Pt3AgAu (P1)

This crystal was derived from Pt3Au2 (R-3m) by replacing 50% of the Au by Ag in an ordered pattern, then rearranging the Au and Ag atoms into a pattern of space group P1.

VASP relaxed the cell in r2SCAN, with PBE PAW potentials (Ag, Pt, Au), a 450 eV cutoff, Gaussian smearing of 0.1 eV. A copy was also relaxed with PBEsol (VASP) and the machine-learned potential PET-MAD-S 1.6.

Computing times, on virtual CPUs of a shared Intel Xeon server
Method | k-points | One run
r2SCAN (VASP) | 8×8×3 | not given
r2SCAN (GPAW) | 8×8×3 | 27 min on 8 CPUs
PBEsol (VASP) | 8×8×3 | not given
PET-MAD-S 1.6 | n/a | under 1 s on 1 CPU
One run is the wall time to compute the 15-atom cell from scratch, at fixed geometry with those k-points, plus any analysis of its bands, orbitals and charges, which differs between methods.

The density of states is a broadened average over interpolated bands, and can be 20% or more from the value at the Fermi level itself. The k-mesh alone can make changes of about 3% in the density of states, so its trend here is hardly resolved.

Property | r2SCAN | PBEsol | PET-MAD-S 1.6
Formation energy (eV/atom) | −0.015 | −0.001 | −0.017
Volume per atom (Å³) | 16.02 | 15.60 | 16.05
Bulk modulus (GPa) | n/a | n/a | 181
Density of states within 0.4 eV of E_F (states/eV per atom) | 0.83 | 0.89 | n/a

It has no band gap in r2SCAN, and the states at the Fermi level are mainly Pt d.

At 0 K, PET-MAD-S 1.6 finds no imaginary vibration in a supercell of 60 atoms.

The crystal is triclinic (P1). Its primitive cell in POSCAR format:
Pt3AgAu
1.0
-4.1995 2.4225 -0.0036
4.1999 2.4257 0.0131
-1.4063 -0.8216 -11.8038
Pt Au Ag
9 3 3
Direct
0.0003 0.0001 0.001
0.3316 0.6651 0.001
0.6672 0.3335 0.0011
0.6666 0.1333 0.4024
0.999 0.7997 0.4021
0.3326 0.467 0.402
0.0007 0.1992 0.5986
0.3341 0.8666 0.5982
0.6662 0.5327 0.5982
0.001 0.6007 0.7987
0.3349 0.267 0.7993
0.9983 0.3987 0.2022
0.6672 0.9334 0.7998
0.6655 0.7327 0.2015
0.3325 0.0657 0.2018